Tetragonal CsBiO2 from first principles

CsBiO2 was built from CsLaO2 (P4mm; itself made from BaO by substitution) by replacing La by Bi.

Method
LDA: plane-wave DFT (VASP), gave the structure
HSE06@PBE: hybrid DFT (GPAW), at the LDA geometry
MACE-MPA-0: machine-learned potential, relaxed for itself
rSCAN: meta-GGA DFT (VASP), at the LDA geometry

Computing times, on virtual CPUs of a shared server
Method | k-points | One run
LDA (VASP) | 9×9×9 | not given
rSCAN (VASP) | 9×9×9 | not given
HSE06@PBE (GPAW) | 5×5×5 | 3.7 min on 2 CPUs
MACE-MPA-0 | n/a | under 1 s on 1 CPU
One run is the wall time to compute the 4-atom cell from scratch, at fixed geometry with those k-points, plus any analysis of its bands, orbitals and charges, which differs between methods.

The cell's proportions changed by 28% as it relaxed. A machine-learned potential finds that this structure, once disturbed, distorts and gains at least 6 meV per atom. The HSE06@PBE k-mesh misses a band edge, which was reached by a step of 0.10 eV along the LDA bands. Spin-orbit coupling is left out of the properties listed below, though the crystal holds Bi.

Properties
Property | Method and value
Band gap (eV) | LDA gives 1.02, HSE06@PBE gives 1.94, rSCAN gives 1.25
Formation energy (eV/atom) | LDA gives −1.419, MACE-MPA-0 gives −1.240
Volume per atom (Å³) | LDA gives 21.43, MACE-MPA-0 gives 24.66
Harmonic-mean electron mass (m_e) | LDA gives 2.535

In LDA the gap is indirect; the valence edge is mainly O p; the conduction edge is mainly O p and Bi p.

Stability
At 0 K, MACE-MPA-0 finds it unstable against strain.

Structure
data_CsBiO2
_symmetry_space_group_name_H-M 'P4mm'
_symmetry_Int_Tables_number 99
_cell_length_a 4.075
_cell_length_b 4.075
_cell_length_c 5.162
_cell_angle_alpha 90
_cell_angle_beta 90
_cell_angle_gamma 90
loop_
_atom_site_label
_atom_site_fract_x
_atom_site_fract_y
_atom_site_fract_z
O1 0 0.5 0.0546
Cs1 0.5 0.5 0.686
Bi1 0 0 0.2049

Cs has 4 O at 2.79 Å; Bi has 4 O at 2.18 Å.